Relaxed structures from a DFT study of Mo on B's site in BAs (F-43m)

They can include metastable forms and reference structures, such as a clean host or a free molecule. Learned potentials proposed many of the starting structures, and made any amorphous part.

A periodic cell (As27B26Mo, charge -1), relaxed in HSE06:
54
Lattice="-7.1767 0 7.1767 0 7.1767 7.1767 -7.1767 7.1767 0" pbc="T T T"
Mo -7.168 7.186 0.03
B -4.781 2.397 2.401
B -7.169 4.762 2.435
B -9.59 7.188 2.435
B -4.747 7.183 2.435
As -3.58 3.597 3.595
As -5.976 5.991 3.589
As -8.361 8.379 3.589
B -7.183 2.432 4.766
B -9.563 4.791 4.792
B -4.781 4.798 4.802
B -11.926 7.173 4.768
B -7.168 7.186 4.795
B -9.556 9.573 4.802
As -5.979 3.59 5.985
As -8.367 5.987 5.983
As -3.573 5.994 5.986
As -10.764 8.376 5.985
As -5.97 8.383 5.984
As -8.358 10.78 5.985
B -9.599 2.439 7.168
B -11.915 4.754 7.168
B -7.169 4.791 7.189
B -9.563 7.185 7.188
B -4.773 7.186 7.188
B -11.93 9.602 7.187
B -7.169 9.579 7.188
B -9.583 11.946 7.187
As -8.365 3.591 8.371
As -10.763 5.988 8.371
As -5.971 5.989 8.379
As -8.365 8.381 8.379
As -3.574 8.383 8.372
As -10.757 10.774 8.361
As -5.972 10.779 8.371
As -13.023 8.508 8.516
As -8.491 13.039 8.517
B -9.556 4.798 9.577
B -7.169 7.185 9.584
B -14.345 9.608 9.611
B -9.561 9.578 9.58
B -11.953 11.969 9.58
As -8.362 5.99 10.779
As -10.753 8.368 10.77
As -5.975 8.38 10.778
As -13.162 10.776 10.768
As -8.352 10.772 10.768
As -10.76 13.179 10.769
B -9.588 7.197 11.946
B -14.33 11.939 11.944
B -11.951 9.579 11.968
As -8.497 8.518 13.038
As -13.016 13.029 13.038
As -10.757 10.773 13.167

A periodic cell (As27B26Mo, charge +3), relaxed in HSE06:
54
Lattice="-7.1767 0 7.1767 0 7.1767 7.1767 -7.1767 7.1767 0" pbc="T T T"
B -2.39 2.385 0.011
B -4.808 4.809 0.026
Mo -0.494 0.515 0.58
B -4.769 2.387 2.391
B -7.122 4.701 2.435
B -2.386 4.765 2.393
B -4.697 7.113 2.443
As -3.58 3.578 3.569
As -5.973 5.97 3.584
As -8.343 8.347 3.595
B -7.125 2.422 4.719
B -2.424 7.113 4.719
B -4.814 0.03 4.811
B -2.385 2.388 4.752
B -9.556 4.781 4.782
B -4.775 4.77 4.765
B -0.021 4.816 4.812
B -7.155 7.155 4.784
B -4.779 9.557 4.786
As -8.35 10.729 5.95
As -5.978 3.599 5.957
As -8.361 5.973 5.965
As -3.604 5.973 5.956
As -10.727 8.354 5.951
As -5.972 8.361 5.965
B -4.702 2.449 7.087
B -2.444 4.707 7.084
B -7.16 4.785 7.159
B -9.548 7.167 7.167
B -4.785 7.159 7.158
B -7.166 9.549 7.166
As -8.353 3.606 8.347
As -10.729 5.962 8.349
As -3.609 8.356 8.345
As -5.963 10.732 8.349
As -5.976 5.977 8.352
As -8.357 8.358 8.351
As -10.756 10.762 8.388
As -12.809 8.529 8.519
As -8.523 12.825 8.504
B -2.381 7.184 9.547
B -7.173 2.384 9.553
B -4.789 4.793 9.56
B -7.167 7.168 9.551
B -9.544 9.547 9.556
As -8.352 5.964 10.73
As -5.967 8.357 10.731
As -10.743 8.377 10.768
As -8.373 10.747 10.764
As -13.13 10.794 10.787
As -10.789 13.137 10.787
As -8.477 8.468 12.885
As -10.78 10.784 13.135
As -13.259 13.269 13.25

A periodic cell (As27B26Mo, charge +2, net moment 1 μB), relaxed in HSE06:
54
Lattice="-7.1767 0 7.1767 0 7.1767 7.1767 -7.1767 7.1767 0" pbc="T T T"
B -4.839 4.842 0.017
Mo -0.401 0.427 0.593
B -7.128 4.681 2.462
B -4.675 7.121 2.47
As -3.577 3.578 3.562
As -5.971 5.97 3.588
As -8.343 8.345 3.576
B -2.381 2.385 4.747
B -4.821 0.027 4.813
B -7.142 2.398 4.752
B -9.575 4.797 4.784
B -4.77 4.769 4.771
B -0.02 4.823 4.812
B -2.396 7.136 4.754
B -7.159 7.161 4.781
B -4.794 9.578 4.784
As -10.728 8.358 5.949
As -8.353 10.732 5.948
As -5.979 3.595 5.961
As -8.366 5.979 5.964
As -3.595 5.978 5.96
As -5.976 8.368 5.964
B -4.699 2.451 7.099
B -2.44 4.708 7.098
B -7.164 4.789 7.158
B -9.55 7.173 7.172
B -4.785 7.167 7.158
B -7.17 9.553 7.171
As -8.372 3.599 8.319
As -3.597 8.375 8.321
As -10.733 5.966 8.354
As -5.98 5.984 8.351
As -8.361 8.364 8.36
As -5.967 10.738 8.355
As -10.754 10.766 8.393
As -12.777 8.524 8.54
As -8.521 12.801 8.533
B -7.175 2.388 9.536
B -2.391 7.179 9.538
B -9.554 4.766 9.563
B -4.795 4.799 9.561
B -7.169 7.172 9.559
B -9.545 9.551 9.575
B -4.767 9.557 9.561
As -8.362 5.974 10.739
As -5.974 8.368 10.739
As -10.729 8.38 10.801
As -8.373 10.737 10.796
As -13.151 10.796 10.775
As -10.796 13.157 10.779
As -8.502 8.502 12.97
As -10.834 10.838 13.139
As -13.262 13.274 13.254
B -9.632 9.633 14.301

A periodic cell (As27B26Mo, charge +1, net moment 2 μB), relaxed in DD-RSH-CAM:
54
Lattice="-7.1767 0 7.1767 0 7.1767 7.1767 -7.1767 7.1767 0" pbc="T T T"
Mo -7.175 7.178 0.199
B -2.439 0.027 2.434
B -0.017 2.445 2.435
B -7.158 4.734 2.435
B -4.736 7.152 2.434
As -3.588 3.59 3.574
As -5.988 5.986 3.59
As -8.364 8.37 3.59
B -4.769 0.023 4.759
B -7.163 2.404 4.761
B -2.389 2.396 4.777
B -9.566 4.787 4.787
B -4.786 4.783 4.778
B -0.013 4.775 4.761
B -7.176 7.178 4.789
B -2.407 7.156 4.759
B -4.786 9.569 4.787
As -5.99 3.599 5.968
As -8.372 5.982 5.972
As -3.602 5.987 5.966
As -10.75 8.368 5.966
As -5.98 8.374 5.972
As -8.362 10.756 5.967
B -4.746 2.431 7.131
B -2.429 4.748 7.131
B -7.176 4.791 7.174
B -9.564 7.177 7.174
B -4.788 7.178 7.173
B -7.176 9.565 7.173
As -8.37 3.595 8.353
As -10.757 5.979 8.353
As -5.982 5.986 8.36
As -8.37 8.371 8.36
As -3.595 8.376 8.353
As -10.764 10.766 8.372
As -5.982 10.76 8.353
As -12.936 8.592 8.568
As -8.594 12.939 8.569
B -9.569 4.783 9.56
B -4.793 4.796 9.568
B -7.176 7.178 9.56
B -9.559 9.559 9.568
B -4.783 9.573 9.56
As -8.371 5.98 10.741
As -5.981 8.376 10.741
As -10.746 8.368 10.776
As -8.368 10.745 10.776
As -13.161 10.788 10.776
As -10.783 13.164 10.776
As -8.474 8.467 13.02
As -13.056 13.066 13.021
As -10.764 10.767 13.15
B -9.591 9.593 14.342
B -11.938 11.939 14.342

A periodic cell (As27B26Mo, net moment 1 μB), relaxed in DD-RSH-CAM:
54
Lattice="-7.1767 0 7.1767 0 7.1767 7.1767 -7.1767 7.1767 0" pbc="T T T"
Mo -7.176 7.178 0.132
B -2.437 0.008 2.439
B -0.008 2.427 2.435
B -7.168 4.752 2.435
B -4.738 7.17 2.439
As -3.588 3.59 3.581
As -5.983 5.99 3.587
As -8.369 8.366 3.587
B -9.568 4.786 4.788
B -4.786 4.789 4.784
B -7.176 7.178 4.79
B -9.566 9.566 4.784
B -4.784 9.57 4.788
As -5.989 3.59 5.968
As -8.373 5.981 5.977
As -3.588 5.992 5.967
As -10.764 8.364 5.967
As -5.979 8.375 5.978
As -8.363 10.766 5.968
B -4.754 2.423 7.145
B -2.422 4.755 7.144
B -7.176 4.783 7.176
B -9.57 7.178 7.176
B -4.782 7.177 7.176
B -7.176 9.573 7.176
As -8.368 3.583 8.363
As -10.765 5.984 8.364
As -5.981 5.983 8.364
As -8.371 8.373 8.364
As -3.587 8.372 8.364
As -10.764 10.766 8.357
As -5.984 10.773 8.362
As -12.971 8.552 8.535
As -8.558 12.98 8.535
B -9.566 4.784 9.562
B -4.789 4.788 9.567
B -7.176 7.178 9.565
B -9.563 9.568 9.567
B -4.786 9.572 9.562
As -8.373 5.979 10.751
As -10.745 8.369 10.776
As -5.979 8.377 10.751
As -13.163 10.775 10.769
As -8.366 10.757 10.77
As -10.783 13.163 10.775
B -7.178 4.765 11.928
B -9.58 7.175 11.935
B -4.772 7.18 11.936
B -7.173 9.591 11.928
As -8.465 8.479 13.03
As -13.063 13.053 13.029
As -10.764 10.766 13.154
B -9.594 9.593 14.347
B -11.935 11.939 14.347

A periodic cell (As27B26Mo, charge -1), relaxed in DD-RSH-CAM:
54
Lattice="-7.1767 0 7.1767 0 7.1767 7.1767 -7.1767 7.1767 0" pbc="T T T"
Mo -7.168 7.186 0.033
B -4.781 2.397 2.401
B -7.168 4.763 2.434
B -9.589 7.189 2.434
B -4.748 7.182 2.435
As -3.58 3.597 3.594
As -5.977 5.992 3.589
As -8.361 8.379 3.589
B -7.183 2.43 4.768
B -9.563 4.791 4.791
B -4.781 4.798 4.802
B -11.927 7.174 4.77
B -7.168 7.186 4.796
B -9.556 9.573 4.802
As -5.98 3.59 5.984
As -8.367 5.987 5.983
As -3.573 5.995 5.985
As -10.764 8.375 5.985
As -5.97 8.384 5.984
As -8.357 10.78 5.985
B -9.598 2.439 7.168
B -11.916 4.755 7.168
B -7.169 4.792 7.189
B -9.563 7.185 7.189
B -4.773 7.186 7.189
B -11.931 9.601 7.186
B -7.169 9.579 7.189
B -9.582 11.946 7.186
As -8.365 3.59 8.37
As -10.764 5.988 8.371
As -5.971 5.989 8.379
As -8.366 8.381 8.38
As -3.574 8.383 8.371
As -10.757 10.774 8.36
As -5.972 10.78 8.37
As -13.026 8.505 8.513
As -8.488 13.042 8.514
B -9.556 4.798 9.577
B -7.169 7.185 9.584
B -14.346 9.607 9.611
B -9.562 9.578 9.58
B -11.953 11.969 9.58
As -8.362 5.99 10.778
As -10.753 8.367 10.77
As -5.976 8.38 10.778
As -13.162 10.776 10.768
As -8.352 10.771 10.768
As -10.76 13.18 10.769
B -9.587 7.197 11.947
B -14.331 11.941 11.945
B -11.951 9.579 11.968
As -8.493 8.514 13.042
As -13.02 13.034 13.042
As -10.757 10.773 13.167

A periodic cell (As27B26Mo, charge +3), relaxed in DD-RSH-CAM:
54
Lattice="-7.1767 0 7.1767 0 7.1767 7.1767 -7.1767 7.1767 0" pbc="T T T"
B -2.39 2.385 0.011
B -4.809 4.811 0.025
Mo -0.494 0.515 0.583
B -4.769 2.387 2.391
B -7.121 4.701 2.434
B -2.385 4.764 2.393
B -4.696 7.112 2.442
As -3.58 3.578 3.569
As -5.974 5.971 3.583
As -8.342 8.346 3.594
B -7.124 2.421 4.719
B -2.424 7.112 4.719
B -4.816 0.03 4.813
B -2.385 2.387 4.75
B -9.556 4.78 4.782
B -4.776 4.77 4.764
B -0.02 4.817 4.813
B -7.155 7.155 4.784
B -4.779 9.557 4.786
As -8.349 10.728 5.949
As -5.978 3.599 5.957
As -8.361 5.972 5.964
As -3.604 5.973 5.956
As -10.726 8.353 5.95
As -5.972 8.36 5.964
B -4.701 2.45 7.084
B -2.444 4.706 7.081
B -7.16 4.784 7.159
B -9.547 7.166 7.167
B -4.785 7.159 7.159
B -7.165 9.548 7.166
As -8.353 3.606 8.347
As -10.729 5.961 8.348
As -3.609 8.356 8.345
As -5.963 10.732 8.348
As -5.976 5.976 8.352
As -8.356 8.358 8.351
As -10.755 10.763 8.39
As -12.808 8.529 8.518
As -8.524 12.825 8.502
B -2.382 7.184 9.546
B -7.173 2.384 9.553
B -4.789 4.794 9.561
B -7.167 7.168 9.551
B -9.543 9.546 9.557
As -8.352 5.964 10.73
As -5.967 8.357 10.731
As -10.742 8.378 10.768
As -8.373 10.747 10.764
As -13.13 10.794 10.788
As -10.79 13.137 10.787
As -8.475 8.466 12.888
As -10.781 10.784 13.134
As -13.265 13.275 13.255

A periodic cell (As27B26Mo, charge +2, net moment 1 μB), relaxed in DD-RSH-CAM:
54
Lattice="-7.1767 0 7.1767 0 7.1767 7.1767 -7.1767 7.1767 0" pbc="T T T"
B -4.841 4.844 0.016
Mo -0.399 0.424 0.595
B -7.127 4.68 2.462
B -4.673 7.119 2.471
As -3.577 3.578 3.562
As -5.972 5.971 3.588
As -8.342 8.344 3.574
B -2.38 2.384 4.745
B -4.822 0.027 4.814
B -7.141 2.397 4.754
B -9.575 4.797 4.784
B -4.77 4.769 4.771
B -0.019 4.824 4.813
B -2.395 7.135 4.756
B -7.159 7.162 4.781
B -4.795 9.578 4.784
As -10.726 8.357 5.947
As -8.352 10.73 5.947
As -5.98 3.596 5.961
As -8.366 5.979 5.963
As -3.596 5.978 5.96
As -5.976 8.367 5.963
B -4.697 2.452 7.095
B -2.441 4.706 7.094
B -7.164 4.789 7.158
B -9.55 7.173 7.172
B -4.785 7.167 7.158
B -7.17 9.552 7.171
As -8.373 3.598 8.318
As -3.596 8.376 8.32
As -10.733 5.965 8.353
As -5.98 5.984 8.351
As -8.361 8.363 8.36
As -5.967 10.737 8.354
As -10.754 10.765 8.396
As -12.774 8.526 8.54
As -8.523 12.798 8.533
B -7.176 2.388 9.534
B -2.39 7.18 9.537
B -9.553 4.766 9.562
B -4.795 4.8 9.562
B -7.169 7.172 9.559
B -9.545 9.55 9.576
B -4.767 9.557 9.561
As -8.362 5.974 10.739
As -5.974 8.368 10.739
As -10.728 8.38 10.803
As -8.374 10.736 10.798
As -13.151 10.796 10.774
As -10.796 13.157 10.779
As -8.501 8.5 12.975
As -10.836 10.84 13.138
As -13.268 13.28 13.26
B -9.634 9.636 14.301

A periodic cell (As27B26Mo, atomic moments summing to 0.9 μB), relaxed in r2SCAN:
54
Lattice="-7.1767 0 7.1767 0 7.1767 7.1767 -7.1767 7.1767 0" pbc="T T T"
Mo -7.175 7.176 0.126
B -2.436 0.002 2.434
B -0.005 2.427 2.431
B -7.169 4.749 2.431
B -4.738 7.173 2.435
As -3.587 3.588 3.58
As -5.982 5.987 3.584
As -8.369 8.365 3.584
B -9.569 4.781 4.787
B -4.787 4.786 4.782
B -7.176 7.176 4.788
B -9.564 9.566 4.782
B -4.782 9.571 4.787
As -5.987 3.589 5.97
As -8.373 5.978 5.975
As -3.593 5.987 5.968
As -10.758 8.365 5.968
As -5.978 8.374 5.975
As -8.365 10.763 5.97
B -4.75 2.423 7.147
B -2.425 4.753 7.147
B -7.176 4.782 7.176
B -9.567 7.176 7.177
B -4.785 7.176 7.177
B -7.176 9.57 7.176
As -8.372 3.582 8.359
As -10.764 5.98 8.361
As -5.981 5.98 8.366
As -8.37 8.372 8.366
As -3.587 8.372 8.361
As -10.764 10.764 8.358
As -5.98 10.77 8.359
As -12.972 8.55 8.53
As -8.555 12.978 8.53
B -9.566 4.783 9.562
B -4.788 4.785 9.568
B -7.176 7.176 9.567
B -9.563 9.567 9.569
B -4.786 9.569 9.562
As -8.375 5.979 10.754
As -10.749 8.366 10.773
As -5.977 8.373 10.753
As -13.166 10.772 10.768
As -8.362 10.757 10.768
As -10.778 13.162 10.772
B -7.176 4.762 11.929
B -9.586 7.177 11.935
B -4.765 7.175 11.935
B -7.175 9.59 11.928
As -8.467 8.479 13.025
As -13.06 13.05 13.025
As -10.764 10.764 13.16
B -9.594 9.59 14.341
B -11.934 11.939 14.341
